Relaxed structures: Si2CGe

Films of Si2CGe with (11-20) faces were cut to different thicknesses. Each has the bulk's composition, and bare surfaces. Indices refer to the conventional cell of the ordered crystal (R3m). The in-plane lattice was held at the bulk's, and all atoms relaxed.

Si2CGe (R3m), relaxed in LDA (GPAW):
{"group": "R3m", "cell": {"a": 3.325, "c": 18.098}, "sites": [["C", "3a", 0, 0, 0.3752], ["Ge", "3a", 0, 0, 0.8818], ["Si", "3a", 0, 0, 0.0131], ["Si", "3a", 0, 0, 0.4799]]}

The (11-20) surface of Si2CGe (R3m), 5.0 Å film, relaxed in LDA (GPAW):
12
Lattice="6.3319 0.0087 0 -1.7524 5.484 0 0 0 16.3232" pbc="T T F"
Ge 3.289 2.347 5.84
Si 2.803 0.096 6.613
C -0.52 4.724 6.729
Si -0.912 2.934 6.946
C 0.218 1.901 8.162
Si 2.099 2.202 8.162
Ge 2.623 4.545 8.162
Si -1.468 5.456 8.162
Si -0.912 2.934 9.377
C -0.52 4.724 9.594
Si 2.803 0.096 9.71
Ge 3.289 2.347 10.483

The (11-20) surface of Si2CGe (R3m), 6.6 Å film, relaxed in LDA (GPAW):
16
Lattice="6.3319 0.0087 0 -1.7524 5.484 0 0 0 17.9847" pbc="T T F"
Ge 3.278 2.352 5.67
Si 2.784 0.174 6.622
C -0.527 4.727 6.837
Si -0.918 2.953 6.939
Si 2.08 2.344 7.909
C 0.196 1.977 8.126
Ge 2.553 4.671 8.137
Si 0.25 0.017 8.192
Ge 3.429 1.929 9.847
Si -0.626 2.759 9.792
C -0.68 4.719 9.859
Si 1.204 5.086 10.075
Si -0.041 0.211 11.045
C 0.349 1.985 11.148
Si 1.908 2.916 11.363
Ge 2.401 5.094 12.314

The (11-20) surface of Si2CGe (R3m), 8.3 Å film, relaxed in LDA (GPAW):
20
Lattice="6.3319 0.0087 0 -1.7524 5.484 0 0 0 19.6463" pbc="T T F"
Ge 3.292 2.478 5.722
Si 2.717 0.251 6.588
C -0.546 4.753 6.806
Si -0.943 2.985 6.997
Ge 2.575 4.647 7.941
Si 2.044 2.329 7.959
C 0.175 1.967 8.225
Si -1.5 5.484 8.204
Ge 3.438 1.989 9.823
Si -0.608 2.772 9.823
C -0.671 4.764 9.823
Si 1.194 5.178 9.823
C 0.175 1.967 11.421
Si -1.5 5.484 11.443
Si 2.044 2.329 11.688
Ge 2.575 4.647 11.706
Si -0.943 2.985 12.65
C -0.546 4.753 12.84
Si 2.717 0.251 13.059
Ge 3.292 2.478 13.924

The (11-20) surface of Si2CGe (R3m), 10.0 Å film, relaxed in LDA (GPAW):
24
Lattice="6.3319 0.0087 0 -1.7524 5.484 0 0 0 21.3079" pbc="T T F"
Ge 3.278 2.393 5.594
Si 2.71 0.228 6.55
C -0.549 4.744 6.871
Si 5.339 2.983 7.009
Si 2.026 2.408 7.801
Ge 2.543 4.722 7.985
Si 0.241 0.023 8.244
C 0.181 1.989 8.207
Ge 3.428 2.048 9.641
Si -0.594 2.776 9.825
Si 1.189 5.232 9.831
C -0.668 4.77 9.889
C 0.208 2.028 11.419
Si 0.282 0.034 11.483
Si 2.065 2.49 11.476
Ge 2.552 4.79 11.667
Si -0.636 2.765 13.064
C -0.695 4.731 13.101
Ge 3.419 1.98 13.323
Si 1.15 5.15 13.507
Si 6.216 0.241 14.298
C 0.327 2.002 14.437
Si 1.834 2.97 14.758
Ge 2.402 5.135 15.714
